Computed properties of Ta3Hf2V2C7 (R-3m)

This crystal was built from Ta3Ti2V2C7 (R-3m; itself made from TaC by substitution) by replacing Ti by Hf.

Method
Structure relaxed by PBEsol in the program VASP. Relaxed separately: the machine-learned potential PET-MAD-S 1.6 and r2SCAN (our DFT code).

Computing times, on virtual CPUs of a shared Intel Xeon (Granite Rapids) server
Method | k-points | One run
PBEsol (VASP) | 12×12×12 | not given
r2SCAN (our DFT code) | 12×12×12 | 96 s on 4 CPUs
PET-MAD-S 1.6 | n/a | under 1 s on 1 CPU
One run is the wall time to compute the 14-atom cell from scratch, at fixed geometry with those k-points, plus any analysis of its bands, orbitals and charges, which differs between methods.

The density of states is a broadened average over interpolated bands, and can be 20% or more from the value at the Fermi level itself. The formation energy's elemental references include diamond-cubic C.

Structure
{"space_group": "R-3m (No. 166, hexagonal axes)", "abc_angstrom": [3.121, 3.121, 53.161], "angles": [90, 90, 120], "sites": [["C", "6c", 0, 0, 0.2149], ["C", "3b", 0, 0, 0.5], ["C", "6c", 0, 0, 0.067], ["C", "6c", 0, 0, 0.3572], ["Hf", "6c", 0, 0, 0.4255], ["V", "6c", 0, 0, 0.2876], ["Ta", "6c", 0, 0, 0.1426], ["Ta", "3a", 0, 0, 0]]}

Properties
Formation energy (eV/atom): PBEsol gives −0.706, PET-MAD-S 1.6 gives −0.795, r2SCAN gives −0.783
Volume per atom (Å³): PBEsol gives 10.68, PET-MAD-S 1.6 gives 10.84, r2SCAN gives 10.87
Bulk modulus (GPa): PET-MAD-S 1.6 gives 239
Density of states within 0.4 eV of E_F (states/eV per atom): PBEsol gives 0.34, r2SCAN gives 0.33

It has no band gap in PBEsol, and the states at the Fermi level are mainly V d and Ta d.

Stability
At 0 K, PET-MAD-S 1.6 finds no imaginary vibration in a supercell of 56 atoms.